Relaxed structures: CuAlS2

In CuAlS2, one Al atom in 8 was replaced by Mo or Pd. All runs used one cell of 32 atoms, in which the atoms and the lattice relaxed.

Mo substituting for Al in CuAlS2 (I-42d), 1 in 8, spin-polarized, relaxed in r2SCAN:
{"group": "I-4", "cell": {"a": 7.485, "c": 21.096}, "sites": [["Al", "2b", 0, 0, 0.5], ["Al", "2c", 0, 0.5, 0.25], ["Al", "2d", 0, 0.5, 0.75], ["Al", "8g", 0.2451, 0.2474, 0.626], ["Cu", "4e", 0, 0, 0.2473], ["Cu", "4f", 0, 0.5, 0.5019], ["Cu", "8g", 0.2479, 0.2507, 0.8751], ["Mo", "2a", 0, 0, 0], ["S", "8g", 0.0002, 0.2505, 0.6892], ["S", "8g", 0.003, 0.7532, 0.4378], ["S", "8g", 0.0042, 0.7473, 0.9352], ["S", "8g", 0.0048, 0.2555, 0.1868]]}

Mo substituting for Al in CuAlS2 (I-42d), 1 in 8, spin-polarized, relaxed in PBEsol:
{"group": "I-4", "cell": {"a": 7.424, "c": 21.025}, "sites": [["Al", "2b", 0, 0, 0.5], ["Al", "2c", 0, 0.5, 0.25], ["Al", "2d", 0, 0.5, 0.75], ["Al", "8g", 0.2454, 0.2487, 0.6257], ["Cu", "4e", 0, 0, 0.2476], ["Cu", "4f", 0, 0.5, 0.5021], ["Cu", "8g", 0.2491, 0.7494, 0.6247], ["Mo", "2a", 0, 0, 0], ["S", "8g", 0.0007, 0.7473, 0.936], ["S", "8g", 0.0012, 0.7502, 0.4379], ["S", "8g", 0.0018, 0.2526, 0.1867], ["S", "8g", 0.0025, 0.7518, 0.6889]]}

Mo substituting for Al in CuAlS2 (I-42d), 1 in 8, spin-polarized, relaxed in r2SCAN+rVV10:
{"group": "I-4", "cell": {"a": 7.456, "c": 21.047}, "sites": [["Al", "2b", 0, 0, 0.5], ["Al", "2c", 0, 0.5, 0.25], ["Al", "2d", 0, 0.5, 0.75], ["Al", "8g", 0.245, 0.2473, 0.626], ["Cu", "4e", 0, 0, 0.2472], ["Cu", "4f", 0, 0.5, 0.5018], ["Cu", "8g", 0.2482, 0.2508, 0.8751], ["Mo", "2a", 0, 0, 0], ["S", "8g", 0.0003, 0.7501, 0.6892], ["S", "8g", 0.0025, 0.7526, 0.4378], ["S", "8g", 0.0037, 0.7469, 0.9352], ["S", "8g", 0.0044, 0.2551, 0.1867]]}

Pd substituting for Al in CuAlS2 (I-42d), 1 in 8, spin-polarized, relaxed in PBEsol (doubtful):
{"group": "I-4", "cell": {"a": 7.423, "c": 21.011}, "sites": [["Al", "2b", 0, 0, 0.5], ["Al", "2c", 0, 0.5, 0.25], ["Al", "2d", 0, 0.5, 0.75], ["Al", "8g", 0.2459, 0.748, 0.876], ["Cu", "4e", 0, 0, 0.247], ["Cu", "4f", 0, 0.5, 0.5045], ["Cu", "8g", 0.2439, 0.7524, 0.6263], ["Pd", "2a", 0, 0, 0], ["S", "8g", 0.0005, 0.2528, 0.1863], ["S", "8g", 0.002, 0.7493, 0.4381], ["S", "8g", 0.0031, 0.2468, 0.6894], ["S", "8g", 0.0061, 0.2554, 0.9349]]}

Pd substituting for Al in CuAlS2 (I-42d), 1 in 8, spin-polarized, relaxed in r2SCAN+rVV10 (doubtful):
{"group": "I-4", "cell": {"a": 7.457, "c": 21.019}, "sites": [["Al", "2b", 0, 0, 0.5], ["Al", "2c", 0, 0.5, 0.25], ["Al", "2d", 0, 0.5, 0.75], ["Al", "8g", 0.2472, 0.7475, 0.8756], ["Cu", "4e", 0, 0, 0.2468], ["Cu", "4f", 0, 0.5, 0.5047], ["Cu", "8g", 0.2442, 0.7504, 0.6263], ["Pd", "2a", 0, 0, 0], ["S", "8g", 0.0028, 0.2559, 0.9343], ["S", "8g", 0.0031, 0.2551, 0.1864], ["S", "8g", 0.0037, 0.7518, 0.4379], ["S", "8g", 0.0045, 0.2487, 0.6896]]}
